Computed properties of Sr2Ca2PBiO (I4mm)

This crystal was derived from Sr2Ca2SbBiO (I4mm) by replacing Sb by P.

How was it computed?
We optimised the atoms and lattice with plane-wave HSE06 in VASP, keeping the symmetry. We then ran LAK (VASP) on the result. For comparison we relaxed it with r2SCAN (VASP) and the machine-learned potential SevenNet-0+D3(BJ).

Computing times, on virtual CPUs of a shared AMD EPYC server
Method | k-points | One run
HSE06 (VASP) | 3×3×3 | 5.8 min on 8 CPUs
r2SCAN (VASP) | 5×5×5 | 4.6 min on 1 CPU
LAK (VASP) | 5×5×5 | 6.6 min on 1 CPU
M11-L (VASP) | 5×5×5 | 19 min on 2 CPUs
DD-r2SCANH (VASP) | 3×3×3 | 2 min on 12 CPUs
SevenNet-0+D3(BJ) | n/a | under 1 s on 1 CPU
One run is the wall time to compute the 7-atom cell from scratch, at fixed geometry with those k-points, plus any analysis of its bands, orbitals and charges, which differs between methods. One run of DD-r2SCANH (VASP) leaves out the run for its permittivity. Semilocal runs correct the energies, forces and stresses of HSE06 (VASP) for a coarse k-mesh, and a single run's time leaves them out.

Spin-orbit coupling is left out of the properties listed below, though the crystal holds Bi. The formation energy's elemental references include orthorhombic P. The HSE06 k-mesh is coarse, which can put its gap about 0.05 eV off.

Where are the atoms?
Tetragonal, I4mm (No. 107), with a = 4.686 Å, c = 16.784 Å
O 2a (0, 0, 0.8509)
Ca 4b (0, 1/2, 0.3434)
Sr 2a (0, 0, 0.9995), 2a (0, 0, 0.6537)
P 2a (0, 0, 0.4645)
Bi 2a (0, 0, 0.2013)

What does the calculation predict?
Band gap (eV): HSE06 gives 1.53, r2SCAN gives 1.25, LAK gives 1.20
Formation energy (eV/atom): HSE06 gives −1.712, r2SCAN gives −1.839, SevenNet-0+D3(BJ) gives −1.672
Volume per atom (Å³): HSE06 gives 26.32, r2SCAN gives 26.36, SevenNet-0+D3(BJ) gives 25.83
Bulk modulus (GPa): SevenNet-0+D3(BJ) gives 49
Harmonic-mean electron mass (m_e): r2SCAN gives 0.242

In HSE06 the gap is nearly direct; the valence edge is mainly Bi p. PBEsol in the program VASP disagrees on the band gap, giving 0.80 eV.

What is known of its stability?
At 0 K, SevenNet-0+D3(BJ) finds no imaginary vibration in a supercell of 56 atoms.